Relaxed structures: Pt2Al3

In Pt2Al3, every Al atom was replaced by Si, Co or Ge. Each began in the structure of Pt2Al3, and the atoms and the lattice relaxed within its symmetry.

Pt2Al3 (P-3m1), relaxed in PBEsol (VASP):
{"group": "P-3m1", "cell": {"a": 4.202, "c": 5.187}, "sites": [["Al", "1a", 0, 0, 0], ["Al", "2d", "1/3", "2/3", 0.6467], ["Pt", "2d", "1/3", "2/3", 0.1647]]}

Pt2Al3 (P-3m1), relaxed in vdW-DF3-opt1 (Quantum ESPRESSO):
{"group": "P-3m1", "cell": {"a": 4.206, "c": 5.208}, "sites": [["Al", "1a", 0, 0, 0], ["Al", "2d", "1/3", "2/3", 0.647], ["Pt", "2d", "1/3", "2/3", 0.1672]]}

Pt2Al3 (P-3m1), relaxed in BLYP (SIESTA):
{"group": "P-3m1", "cell": {"a": 4.307, "c": 5.34}, "sites": [["Al", "1a", 0, 0, 0], ["Al", "2d", "1/3", "2/3", 0.6492], ["Pt", "2d", "1/3", "2/3", 0.1727]]}

Pt2Si3 (P-3m1), unstable to distortion according to a learned potential, relaxed in r2SCAN (GPAW):
{"group": "P-3m1", "cell": {"a": 3.969, "c": 5.895}, "sites": [["Pt", "2d", "1/3", "2/3", 0.2221], ["Si", "1a", 0, 0, 0], ["Si", "2d", "1/3", "2/3", 0.6339]]}

Pt2Si3 (P-3m1), unstable to distortion according to a learned potential, relaxed in BLYP (SIESTA):
{"group": "P-3m1", "cell": {"a": 4.097, "c": 6.071}, "sites": [["Pt", "2d", "1/3", "2/3", 0.2249], ["Si", "1a", 0, 0, 0], ["Si", "2d", "1/3", "2/3", 0.6418]]}

Pt2Co3 (P-3m1), spin-polarized, unstable to distortion according to a learned potential, relaxed in PBEsol (VASP):
{"group": "P-3m1", "cell": {"a": 4.059, "c": 5.021}, "sites": [["Co", "1a", 0, 0, 0], ["Co", "2d", "1/3", "2/3", 0.6347], ["Pt", "2d", "1/3", "2/3", 0.1529]]}

Pt2Co3 (P-3m1), spin-polarized, unstable to distortion according to a learned potential, relaxed in BLYP (SIESTA):
{"group": "P-3m1", "cell": {"a": 4.164, "c": 5.222}, "sites": [["Co", "1a", 0, 0, 0], ["Co", "2d", "1/3", "2/3", 0.6377], ["Pt", "2d", "1/3", "2/3", 0.164]]}

Pt2Ge3 (P-3m1), unstable to distortion according to a learned potential, relaxed in PBEsol (VASP):
{"group": "P-3m1", "cell": {"a": 4.123, "c": 5.968}, "sites": [["Ge", "1a", 0, 0, 0], ["Ge", "2d", "1/3", "2/3", 0.6474], ["Pt", "2d", "1/3", "2/3", 0.21]]}

Pt2Ge3 (P-3m1), unstable to distortion according to a learned potential, relaxed in vdW-DF3-opt1 (Quantum ESPRESSO):
{"group": "P-3m1", "cell": {"a": 4.133, "c": 6.02}, "sites": [["Ge", "1a", 0, 0, 0], ["Ge", "2d", "1/3", "2/3", 0.6477], ["Pt", "2d", "1/3", "2/3", 0.2114]]}

Pt2Ge3 (P-3m1), unstable to distortion according to a learned potential, relaxed in r2SCAN (GPAW):
{"group": "P-3m1", "cell": {"a": 4.106, "c": 6.117}, "sites": [["Ge", "1a", 0, 0, 0], ["Ge", "2d", "1/3", "2/3", 0.6434], ["Pt", "2d", "1/3", "2/3", 0.2165]]}

Pt2Ge3 (P-3m1), unstable to distortion according to a learned potential, relaxed in BLYP (SIESTA):
{"group": "P-3m1", "cell": {"a": 4.259, "c": 6.352}, "sites": [["Ge", "1a", 0, 0, 0], ["Ge", "2d", "1/3", "2/3", 0.6473], ["Pt", "2d", "1/3", "2/3", 0.2168]]}

Pt2Si3 (P-3m1), held on the lattice of Pt2Al3, relaxed in PBEsol (VASP):
{"group": "P-3m1", "cell": {"a": 4.202, "c": 5.187}, "sites": [["Pt", "2d", "1/3", "2/3", 0.211], ["Si", "1a", 0, 0, 0], ["Si", "2d", "1/3", "2/3", 0.6696]]}

Pt2Si3 (P-3m1), held on the lattice of Pt2Al3, relaxed in r2SCAN (GPAW):
{"group": "P-3m1", "cell": {"a": 4.218, "c": 5.206}, "sites": [["Pt", "2d", "1/3", "2/3", 0.2142], ["Si", "1a", 0, 0, 0], ["Si", "2d", "1/3", "2/3", 0.6696]]}

Pt2Si3 (P-3m1), held on the lattice of Pt2Al3, relaxed in BLYP (SIESTA):
{"group": "P-3m1", "cell": {"a": 4.307, "c": 5.34}, "sites": [["Pt", "2d", "1/3", "2/3", 0.217], ["Si", "1a", 0, 0, 0], ["Si", "2d", "1/3", "2/3", 0.6705]]}
